Na3Li2NiO4 (Pmn21)

The starting structure is that of Na5MnO4 (Pmn21), with Mn replaced by Ni, and the Na on one of its sites replaced by Li.

VASP relaxed the atoms and the lattice in PBE+U, with PBE PAW potentials (Li_sv, O, Na_pv, Ni_pv), a 520 eV cutoff, Gaussian smearing of 0.05 eV, U = 6.2 eV on Ni d and 3×4×4 k-points along the computed cell's own vectors. r2SCAN was run once at that geometry, with no U, from the same starting spins. The spins are collinear and spin–orbit coupling is left out, so no moment has an orbital part. An atom's moment is the part within a sphere round it, so the atoms' moments needn't add up to the cell's. In a test, such moments on V to Ni lay typically 0.2 to 0.4 μB from measured ordered moments. In a test, a search of spin orders like the one below ended with antiparallel spins for three in four known antiferromagnets, and with parallel ones for seven in eight ferromagnets.

Computing times, on virtual CPUs of a shared server
Method | k-points | Work | Runs | Total CPU time
PBE+U (VASP) | 3×4×4 | 1 cell of 20 atoms, relaxed | 10 | 2.3 h
r2SCAN (VASP) | 3×4×4 | 1 cell of 20 atoms, fixed geometry | 1 | 35 min
A total includes any relaxation, mostly from another method's geometry, and further runs for band edges, spin states, other properties or references, whose cells and meshes can differ.

The PBE+U formation energy is against the pure elements, each relaxed by the same method but with no U on Ni. It includes the fitted corrections of Wang et al. (2021) that the Materials Project uses: −0.687 eV for each O and −2.541 eV for each Ni. In a test on known compounds, such values lay typically 0.05 eV per atom from measured enthalpies, and over 0.18 in one case of ten. It doesn't show whether the crystal is stable against other compounds.

The crystal is orthorhombic (Pmn21). Its 20-atom cell in POSCAR format:
Na3Li2NiO4
1.0
7.7369 0 0
0 6.0673 0
0 0 5.2294
Li O Na Ni
4 8 6 2
Direct
0.1617 0.9708 0.4122
0.8383 0.9708 0.4122
0.6617 0.0292 0.9122
0.3383 0.0292 0.9122
0.5 0.8707 0.6722
0 0.1293 0.1722
0.5 0.1602 0.1664
0 0.8398 0.6664
0.7165 0.254 0.6341
0.7835 0.746 0.1341
0.2165 0.746 0.1341
0.2835 0.254 0.6341
0.5 0.7626 0.2327
0 0.2374 0.7327
0.7299 0.6286 0.7044
0.2299 0.3714 0.2044
0.2701 0.6286 0.7044
0.7701 0.3714 0.2044
0.5 0.1583 0.5197
0 0.8417 0.0197

Spin moments in μB, in the same order of atoms:
PBE+U: 0.00 0.00 0.00 0.00 0.17 −0.17 0.21 −0.21 0.18 −0.18 −0.18 0.18 −0.01 0.01 0.00 0.00 0.00 0.00 2.02 −2.02
r2SCAN: 0.00 0.00 0.00 0.00 0.20 −0.20 0.25 −0.25 0.22 −0.22 −0.22 0.22 −0.01 0.01 0.00 0.00 0.00 0.00 1.87 −1.87

Net spin moment of the 20-atom cell: PBE+U gives 0.00 μB, r2SCAN gives 0.00 μB
Formation energy: PBE+U gives −1.564 eV/atom
Volume: PBE+U gives 12.27 Å³ per atom

In PBE+U the state given has antiparallel spins that cancel, and a gap at the computed k-points. Its spins started with sizes of 1 μB on Ni. The crystal was first relaxed from a start with parallel spins, and one other pattern of signs was then tried at that geometry. That lay 3 meV per atom of Ni below the first state, so it was relaxed in its turn and is the one given. The first had parallel spins, with a net moment of 6.00 μB for this cell. So small a difference leaves the true order open. The relaxation kept the symmetry of the atoms and their starting spins. Any distortions of under 0.02 Å were then averaged out.